Relaxed structures: GeC3

In GeC3, every Ge atom was replaced by Si, Sn or Pb. Each began in the structure of GeC3, and the atoms and the lattice relaxed within its symmetry.

GeC3 (P-4m2), relaxed in PBEsol (GPAW):
{"group": "P-4m2", "cell": {"a": 2.843, "c": 4.248}, "sites": [["C", "1d", 0, 0, 0.5], ["C", "2g", 0, 0.5, 0.3014], ["Ge", "1b", 0.5, 0.5, 0]]}

GeC3 (P-4m2), relaxed in SCAN (VASP):
{"group": "P-4m2", "cell": {"a": 2.843, "c": 4.227}, "sites": [["C", "1d", 0, 0, 0.5], ["C", "2g", 0, 0.5, 0.2976], ["Ge", "1b", 0.5, 0.5, 0]]}

GeC3 (P-4m2), relaxed in rev-vdW-DF2 (CP2K):
{"group": "P-4m2", "cell": {"a": 2.868, "c": 4.255}, "sites": [["C", "1d", 0, 0, 0.5], ["C", "2g", 0, 0.5, 0.2983], ["Ge", "1b", 0.5, 0.5, 0]]}

SiC3 (P-4m2), relaxed in SCAN (VASP):
{"group": "P-4m2", "cell": {"a": 2.791, "c": 4.083}, "sites": [["C", "1d", 0, 0, 0.5], ["C", "2g", 0, 0.5, 0.2863], ["Si", "1b", 0.5, 0.5, 0]]}

SiC3 (P-4m2), relaxed in rev-vdW-DF2 (CP2K):
{"group": "P-4m2", "cell": {"a": 2.804, "c": 4.099}, "sites": [["C", "1d", 0, 0, 0.5], ["C", "2g", 0, 0.5, 0.2864], ["Si", "1b", 0.5, 0.5, 0]]}

SnC3 (P-4m2), relaxed in PBE (VASP):
{"group": "P-4m2", "cell": {"a": 2.985, "c": 4.671}, "sites": [["C", "1d", 0, 0, 0.5], ["C", "2g", 0, 0.5, 0.3227], ["Sn", "1b", 0.5, 0.5, 0]]}

SnC3 (P-4m2), relaxed in PBEsol (GPAW):
{"group": "P-4m2", "cell": {"a": 2.952, "c": 4.634}, "sites": [["C", "1d", 0, 0, 0.5], ["C", "2g", 0, 0.5, 0.3237], ["Sn", "1b", 0.5, 0.5, 0]]}

SnC3 (P-4m2), relaxed in SCAN (VASP):
{"group": "P-4m2", "cell": {"a": 2.971, "c": 4.649}, "sites": [["C", "1d", 0, 0, 0.5], ["C", "2g", 0, 0.5, 0.3216], ["Sn", "1b", 0.5, 0.5, 0]]}

SnC3 (P-4m2), relaxed in rev-vdW-DF2 (CP2K):
{"group": "P-4m2", "cell": {"a": 3.004, "c": 4.659}, "sites": [["C", "1d", 0, 0, 0.5], ["C", "2g", 0, 0.5, 0.3211], ["Sn", "1b", 0.5, 0.5, 0]]}

PbC3 (P-4m2), unstable to distortion according to a learned potential, relaxed in PBEsol (GPAW):
{"group": "P-4m2", "cell": {"a": 2.706, "c": 6.453}, "sites": [["C", "1d", 0, 0, 0.5], ["C", "2g", 0, 0.5, 0.3783], ["Pb", "1b", 0.5, 0.5, 0]]}

PbC3 (P-4m2), unstable to distortion according to a learned potential, relaxed in SCAN (VASP):
{"group": "P-4m2", "cell": {"a": 2.701, "c": 6.604}, "sites": [["C", "1d", 0, 0, 0.5], ["C", "2g", 0, 0.5, 0.3804], ["Pb", "1b", 0.5, 0.5, 0]]}

PbC3 (P-4m2), unstable to distortion according to a learned potential, relaxed in rev-vdW-DF2 (CP2K):
{"group": "P-4m2", "cell": {"a": 2.719, "c": 6.596}, "sites": [["C", "1d", 0, 0, 0.5], ["C", "2g", 0, 0.5, 0.3795], ["Pb", "1b", 0.5, 0.5, 0]]}

PbC3 (P-4m2), held on the lattice of GeC3, relaxed in PBE (VASP):
{"group": "P-4m2", "cell": {"a": 2.861, "c": 4.254}, "sites": [["C", "1d", 0, 0, 0.5], ["C", "2g", 0, 0.5, 0.3432], ["Pb", "1b", 0.5, 0.5, 0]]}

PbC3 (P-4m2), held on the lattice of GeC3, relaxed in PBEsol (GPAW):
{"group": "P-4m2", "cell": {"a": 2.843, "c": 4.248}, "sites": [["C", "1d", 0, 0, 0.5], ["C", "2g", 0, 0.5, 0.3431], ["Pb", "1b", 0.5, 0.5, 0]]}

PbC3 (P-4m2), held on the lattice of GeC3, relaxed in SCAN (VASP):
{"group": "P-4m2", "cell": {"a": 2.844, "c": 4.227}, "sites": [["C", "1d", 0, 0, 0.5], ["C", "2g", 0, 0.5, 0.3412], ["Pb", "1b", 0.5, 0.5, 0]]}

PbC3 (P-4m2), held on the lattice of GeC3, relaxed in rev-vdW-DF2 (CP2K):
{"group": "P-4m2", "cell": {"a": 2.868, "c": 4.255}, "sites": [["C", "1d", 0, 0, 0.5], ["C", "2g", 0, 0.5, 0.3363], ["Pb", "1b", 0.5, 0.5, 0]]}
